Computed properties of Cu3Ga3S4O2 (P-1)

This crystal was modelled from CuGaO2 (R-3m) by replacing 66.7% of the O by S in an ordered pattern.

Method
We optimised the atoms and lattice with plane-wave PBEsol in Quantum ESPRESSO, keeping the symmetry. We then ran the hybrid HSE06 (VASP) and r2SCAN (VASP) on the result.

Computing times, on virtual CPUs of a shared AMD EPYC server
Method | k-points | One run
PBEsol (Quantum ESPRESSO) | 6×6×4 | 4.4 min on 16 CPUs
r2SCAN (VASP) | 6×6×4 | not given
HSE06 (VASP) | 3×3×3 | not given
One run is the wall time to compute the 12-atom cell from scratch, at fixed geometry with those k-points, plus any analysis of its bands, orbitals and charges, which differs between methods.

A machine-learned potential finds that this structure, once disturbed, distorts and gains at least 15 meV per atom. The formation energy's elemental references include the S8 molecule.

Properties
Property | Method and value
Band gap (eV) | PBEsol gives 0.91, HSE06 gives 2.09, r2SCAN gives 1.33
Formation energy (eV/atom) | PBEsol gives −0.659
Volume per atom (Å³) | PBEsol gives 15.82
Harmonic-mean hole mass (m_e) | r2SCAN gives 1.32

In PBEsol the gap is indirect; the valence edge is mainly S p and Cu d; the conduction edge is mainly Cu p and Ga s. The machine-learned potential SevenNet-0 has no result, as it relaxes the crystal to another structure.

Structure
Triclinic, P-1 (No. 2), with a = 5.733 Å, b = 5.849 Å, c = 6.746 Å, α = 73.0°, β = 86.1°, γ = 61.7°
S 2i (0.313, 0.249, 0.271), 2i (0.033, 0.087, 0.686)
O 2i (0.350, 0.441, 0.652)
Cu 1a (0, 0, 0), 2i (0.642, 0.645, 0.054)
Ga 1g (0, 1/2, 1/2), 2i (0.633, 0.211, 0.503)

Ga has 2 O at 1.99 to 2.15 and 4 S at 2.29 to 2.56 Å.